Relaxed structures: VMnGa

A uniaxial stress strained VMnGa along [001]. Positive strain is tensile. The atoms and the rest of the lattice relaxed, so that the only stress is the imposed one.

VMnGa (I4mm), relaxed in LDA (Quantum ESPRESSO):
{"group": "I4mm", "cell": {"a": 2.933, "c": 8.338}, "sites": [["Ga", "2a", 0, 0, 0.3137], ["Mn", "2a", 0, 0, 0.6367], ["V", "2a", 0, 0, 0]]}

VMnGa (I4mm), relaxed in LAK (VASP):
{"group": "I4mm", "cell": {"a": 3.001, "c": 8.707}, "sites": [["Ga", "2a", 0, 0, 0.3136], ["Mn", "2a", 0, 0, 0.6359], ["V", "2a", 0, 0, 0.0009]]}

VMnGa (I4mm), relaxed in HSE06 (our DFT code):
{"group": "I4mm", "cell": {"a": 2.936, "c": 8.655}, "sites": [["Ga", "2a", 0, 0, 0.3125], ["Mn", "2a", 0, 0, 0.635], ["V", "2a", 0, 0, 0.0029]]}

VMnGa (I4mm), -1.5% uniaxial strain along [001], relaxed in r2SCAN (our DFT code):
{"group": "I4mm", "cell": {"a": 2.98, "c": 8.392}, "sites": [["Ga", "2a", 0, 0, 0.3136], ["Mn", "2a", 0, 0, 0.6372], ["V", "2a", 0, 0, 0.9996]]}

VMnGa (I4mm), -1.5% uniaxial strain along [001], relaxed in PBEsol (our DFT code):
{"group": "I4mm", "cell": {"a": 2.975, "c": 8.302}, "sites": [["Ga", "2a", 0, 0, 0.3141], ["Mn", "2a", 0, 0, 0.6372], ["V", "2a", 0, 0, 0.9991]]}

VMnGa (I4mm), -1.5% uniaxial strain along [001], relaxed in LDA (Quantum ESPRESSO):
{"group": "I4mm", "cell": {"a": 2.947, "c": 8.213}, "sites": [["Ga", "2a", 0, 0, 0.3141], ["Mn", "2a", 0, 0, 0.6372], ["V", "2a", 0, 0, 0.999]]}

VMnGa (I4mm), -1.5% uniaxial strain along [001], relaxed in LAK (VASP):
{"group": "I4mm", "cell": {"a": 3.013, "c": 8.574}, "sites": [["Ga", "2a", 0, 0, 0.3133], ["Mn", "2a", 0, 0, 0.6373], ["V", "2a", 0, 0, 0.9998]]}

VMnGa (I4mm), -1.5% uniaxial strain along [001], relaxed in HSE06 (our DFT code):
{"group": "I4mm", "cell": {"a": 2.948, "c": 8.524}, "sites": [["Ga", "2a", 0, 0, 0.3129], ["Mn", "2a", 0, 0, 0.6353], ["V", "2a", 0, 0, 0.0021]]}

VMnGa (I4mm), -0.75% uniaxial strain along [001], relaxed in r2SCAN (our DFT code):
{"group": "I4mm", "cell": {"a": 2.973, "c": 8.456}, "sites": [["Ga", "2a", 0, 0, 0.3134], ["Mn", "2a", 0, 0, 0.6369], ["V", "2a", 0, 0, 0.0001]]}

VMnGa (I4mm), -0.75% uniaxial strain along [001], relaxed in PBEsol (our DFT code):
{"group": "I4mm", "cell": {"a": 2.968, "c": 8.365}, "sites": [["Ga", "2a", 0, 0, 0.3139], ["Mn", "2a", 0, 0, 0.637], ["V", "2a", 0, 0, 0.9996]]}

VMnGa (I4mm), -0.75% uniaxial strain along [001], relaxed in LDA (Quantum ESPRESSO):
{"group": "I4mm", "cell": {"a": 2.94, "c": 8.275}, "sites": [["Ga", "2a", 0, 0, 0.3139], ["Mn", "2a", 0, 0, 0.637], ["V", "2a", 0, 0, 0.9995]]}

VMnGa (I4mm), -0.75% uniaxial strain along [001], relaxed in LAK (VASP):
{"group": "I4mm", "cell": {"a": 3.007, "c": 8.639}, "sites": [["Ga", "2a", 0, 0, 0.3137], ["Mn", "2a", 0, 0, 0.6362], ["V", "2a", 0, 0, 0.0004]]}

VMnGa (I4mm), -0.75% uniaxial strain along [001], relaxed in HSE06 (our DFT code):
{"group": "I4mm", "cell": {"a": 2.942, "c": 8.589}, "sites": [["Ga", "2a", 0, 0, 0.3127], ["Mn", "2a", 0, 0, 0.6352], ["V", "2a", 0, 0, 0.0025]]}

VMnGa (I4mm), +0.75% uniaxial strain along [001], relaxed in r2SCAN (our DFT code):
{"group": "I4mm", "cell": {"a": 2.96, "c": 8.584}, "sites": [["Ga", "2a", 0, 0, 0.313], ["Mn", "2a", 0, 0, 0.6365], ["V", "2a", 0, 0, 0.0009]]}

VMnGa (I4mm), +0.75% uniaxial strain along [001], relaxed in PBEsol (our DFT code):
{"group": "I4mm", "cell": {"a": 2.955, "c": 8.491}, "sites": [["Ga", "2a", 0, 0, 0.3135], ["Mn", "2a", 0, 0, 0.6365], ["V", "2a", 0, 0, 0.0004]]}

VMnGa (I4mm), +0.75% uniaxial strain along [001], relaxed in LDA (Quantum ESPRESSO):
{"group": "I4mm", "cell": {"a": 2.926, "c": 8.4}, "sites": [["Ga", "2a", 0, 0, 0.3135], ["Mn", "2a", 0, 0, 0.6365], ["V", "2a", 0, 0, 0.0004]]}

VMnGa (I4mm), +0.75% uniaxial strain along [001], relaxed in LAK (VASP):
{"group": "I4mm", "cell": {"a": 2.995, "c": 8.77}, "sites": [["Ga", "2a", 0, 0, 0.3132], ["Mn", "2a", 0, 0, 0.636], ["V", "2a", 0, 0, 0.0012]]}

VMnGa (I4mm), +0.75% uniaxial strain along [001], relaxed in HSE06 (our DFT code):
{"group": "I4mm", "cell": {"a": 2.93, "c": 8.719}, "sites": [["Ga", "2a", 0, 0, 0.3123], ["Mn", "2a", 0, 0, 0.6349], ["V", "2a", 0, 0, 0.0032]]}

VMnGa (I4mm), +1.5% uniaxial strain along [001], relaxed in r2SCAN (our DFT code):
{"group": "I4mm", "cell": {"a": 2.954, "c": 8.648}, "sites": [["Ga", "2a", 0, 0, 0.3127], ["Mn", "2a", 0, 0, 0.6363], ["V", "2a", 0, 0, 0.0013]]}

VMnGa (I4mm), +1.5% uniaxial strain along [001], relaxed in PBEsol (our DFT code):
{"group": "I4mm", "cell": {"a": 2.948, "c": 8.555}, "sites": [["Ga", "2a", 0, 0, 0.3132], ["Mn", "2a", 0, 0, 0.6363], ["V", "2a", 0, 0, 0.0009]]}

VMnGa (I4mm), +1.5% uniaxial strain along [001], relaxed in LDA (Quantum ESPRESSO):
{"group": "I4mm", "cell": {"a": 2.92, "c": 8.463}, "sites": [["Ga", "2a", 0, 0, 0.3133], ["Mn", "2a", 0, 0, 0.6363], ["V", "2a", 0, 0, 0.0008]]}

VMnGa (I4mm), +1.5% uniaxial strain along [001], relaxed in LAK (VASP):
{"group": "I4mm", "cell": {"a": 2.989, "c": 8.835}, "sites": [["Ga", "2a", 0, 0, 0.3125], ["Mn", "2a", 0, 0, 0.6365], ["V", "2a", 0, 0, 0.0014]]}

VMnGa (I4mm), +1.5% uniaxial strain along [001], relaxed in HSE06 (our DFT code):
{"group": "I4mm", "cell": {"a": 2.924, "c": 8.784}, "sites": [["Ga", "2a", 0, 0, 0.3122], ["Mn", "2a", 0, 0, 0.6348], ["V", "2a", 0, 0, 0.0034]]}

VMnGa (I4mm), +1.5% uniaxial strain along [001], other dimensions held, relaxed in r2SCAN (our DFT code):
{"group": "I4mm", "cell": {"a": 2.967, "c": 8.648}, "sites": [["Ga", "2a", 0, 0, 0.3129], ["Mn", "2a", 0, 0, 0.6362], ["V", "2a", 0, 0, 0.0014]]}

VMnGa (I4mm), +1.5% uniaxial strain along [001], other dimensions held, relaxed in PBEsol (our DFT code):
{"group": "I4mm", "cell": {"a": 2.962, "c": 8.555}, "sites": [["Ga", "2a", 0, 0, 0.3134], ["Mn", "2a", 0, 0, 0.6362], ["V", "2a", 0, 0, 0.0009]]}

VMnGa (I4mm), +1.5% uniaxial strain along [001], other dimensions held, relaxed in LDA (Quantum ESPRESSO):
{"group": "I4mm", "cell": {"a": 2.933, "c": 8.463}, "sites": [["Ga", "2a", 0, 0, 0.3134], ["Mn", "2a", 0, 0, 0.6362], ["V", "2a", 0, 0, 0.0009]]}

VMnGa (I4mm), +1.5% uniaxial strain along [001], other dimensions held, relaxed in LAK (VASP):
{"group": "I4mm", "cell": {"a": 3.001, "c": 8.835}, "sites": [["Ga", "2a", 0, 0, 0.3127], ["Mn", "2a", 0, 0, 0.6363], ["V", "2a", 0, 0, 0.0014]]}

VMnGa (I4mm), +1.5% uniaxial strain along [001], other dimensions held, relaxed in HSE06 (our DFT code):
{"group": "I4mm", "cell": {"a": 2.936, "c": 8.784}, "sites": [["Ga", "2a", 0, 0, 0.3122], ["Mn", "2a", 0, 0, 0.6347], ["V", "2a", 0, 0, 0.0035]]}
